Relaxed structures: Ba2ZnAsSb

One point defect at a time was put into Ba2ZnAsSb: As vacancy; Ba vacancy (3-fold site). The perfect cell has 30 atoms. Its lattice was held, and the atoms relaxed.

Ba2ZnAsSb (P21/m), relaxed in r2SCAN:
{"group": "P2_1/m", "cell": {"a": 7.892, "b": 4.635, "c": 10.083, "beta": 106.73}, "sites": [["As", "2e", 0.176, 0.25, 0.1743], ["Ba", "2e", 0.1973, 0.75, 0.3995], ["Ba", "2e", 0.2341, 0.75, 0.9646], ["Sb", "2e", 0.3245, 0.25, 0.6967], ["Zn", "2e", 0.4874, 0.25, 0.2623]]}

A neutral As vacancy in Ba2ZnAsSb (P21/m), 30-atom cell, relaxed in r2SCAN:
29
Lattice="7.8915 -4.6353 -0.0016 -4.9909 0 -9.6548 7.8915 9.2707 -0.0016" pbc="T T T"
Ba 0.884 1.189 -9.307
Ba 0.959 5.799 -9.336
Ba 8.756 5.757 -9.311
As 3.707 -3.451 -8.026
As 3.731 1.124 -8.021
As 3.775 5.802 -7.974
Zn -1.972 1.142 -7.178
Zn 5.95 1.151 -7.194
Zn 5.966 5.802 -7.119
Sb 7.304 -1.173 -6.772
Sb -0.561 -1.144 -6.738
Sb 7.317 3.463 -6.739
Ba 3.316 3.463 -5.802
Ba 11.184 3.484 -5.802
Ba 3.35 -1.159 -5.732
Ba -0.564 1.146 -3.915
Ba 7.364 1.183 -3.917
Ba 7.488 5.797 -3.864
Sb 11.299 1.143 -2.905
Sb 3.538 1.152 -2.858
Sb 11.48 5.835 -2.895
Zn 4.795 3.498 -2.52
Zn 12.677 3.456 -2.53
Zn 5.247 -1.141 -2.314
As 7.017 3.447 -1.698
As 7.01 8.14 -1.702
Ba 1.976 -1.16 -0.38
Ba 9.839 3.477 -0.353
Ba 9.883 -1.168 -0.312

A neutral As vacancy in Ba2ZnAsSb (P21/m), 30-atom cell, relaxed in PBEsol (doubtful: it relaxed to a cell whose proportions differ from the given one's by over 8%):
29
Lattice="7.7394 -4.5881 0.0469 -4.954 0 -9.507 7.7394 9.1763 0.0469" pbc="T T T"
Ba 0.848 5.737 -9.155
Ba 0.778 1.179 -9.136
Ba 8.497 5.702 -9.093
As 3.542 -3.416 -7.87
As 3.57 1.114 -7.869
As 3.612 5.744 -7.819
Zn -2.01 1.136 -7.025
Zn 5.764 1.132 -6.998
Zn 5.778 5.743 -6.916
Sb 7.112 -1.164 -6.576
Sb -0.601 -1.13 -6.602
Sb 7.121 3.427 -6.549
Ba 3.217 3.425 -5.663
Ba 3.226 -1.147 -5.606
Ba 10.924 3.452 -5.612
Ba -0.542 1.135 -3.848
Ba 7.23 1.169 -3.806
Ba 7.345 5.737 -3.756
Sb 3.339 5.72 -2.85
Sb 3.467 1.131 -2.798
Sb 11.255 5.785 -2.793
Zn 4.723 3.465 -2.467
Zn 12.45 3.419 -2.436
Zn 5.144 -1.128 -2.266
As 6.92 3.411 -1.603
As 6.906 8.056 -1.607
Ba 1.965 -1.149 -0.351
Ba 9.691 -1.156 -0.267
Ba 9.692 3.442 -0.278

A neutral Ba vacancy (3-fold site) in Ba2ZnAsSb (P21/m), 30-atom cell, relaxed in r2SCAN:
29
Lattice="7.8915 -4.6353 -0.0016 -4.9909 0 -9.6548 7.8915 9.2707 -0.0016" pbc="T T T"
Ba 0.849 1.125 -9.316
Ba 0.962 5.818 -9.263
Ba 8.758 5.823 -9.29
As 3.775 1.161 -8.052
As 3.783 -3.472 -7.996
As 3.836 5.786 -7.978
Zn -1.948 1.095 -7.102
Zn 5.943 1.16 -7.142
Zn 5.985 5.824 -7.063
Sb 7.311 -1.169 -6.729
Sb 7.335 3.474 -6.697
Sb -0.525 -1.159 -6.571
Ba 3.301 -1.152 -5.799
Ba 3.288 3.477 -5.807
Ba 11.264 3.471 -5.841
Ba 7.42 1.162 -3.863
Ba -0.387 1.133 -3.807
Ba 7.617 5.831 -3.783
Sb 3.509 1.205 -3.069
Sb 11.39 5.753 -3.047
Sb 3.436 5.791 -2.942
Zn 4.843 3.514 -2.583
Zn 12.763 3.458 -2.558
Zn 4.712 -1.173 -2.508
As 6.938 -1.159 -1.67
As 6.999 3.481 -1.641
As 7.005 8.124 -1.587
Ba 9.834 -1.239 -0.423
Ba 9.895 3.544 -0.403

A neutral Ba vacancy (3-fold site) in Ba2ZnAsSb (P21/m), 30-atom cell, relaxed in PBEsol (doubtful: it relaxed to a cell whose proportions differ from the given one's by over 8%):
29
Lattice="7.7394 -4.5881 0.0469 -4.954 0 -9.507 7.7394 9.1763 0.0469" pbc="T T T"
Ba 0.721 1.104 -9.13
Ba 0.824 5.748 -9.076
Ba 8.459 5.784 -9.065
As 3.61 -3.45 -7.883
As 3.608 1.151 -7.914
As 3.675 5.736 -7.867
Zn -2.01 1.097 -6.935
Zn 5.735 1.15 -6.918
Zn 5.778 5.753 -6.847
Sb 7.096 -1.16 -6.525
Sb 7.123 3.44 -6.489
Sb -0.597 -1.149 -6.402
Ba 3.181 -1.151 -5.687
Ba 10.996 3.432 -5.679
Ba 3.173 3.454 -5.694
Ba -0.384 1.126 -3.738
Ba 7.282 1.151 -3.746
Ba 7.461 5.766 -3.657
Sb 3.457 1.191 -3.043
Sb 11.204 5.687 -2.958
Sb 3.402 5.744 -2.896
Zn 4.779 3.476 -2.553
Zn 4.648 -1.156 -2.475
Zn 12.588 3.426 -2.455
As 6.841 -1.143 -1.569
As 6.891 3.435 -1.526
As 6.947 8.048 -1.442
Ba 9.687 -1.219 -0.361
Ba 9.75 3.497 -0.346
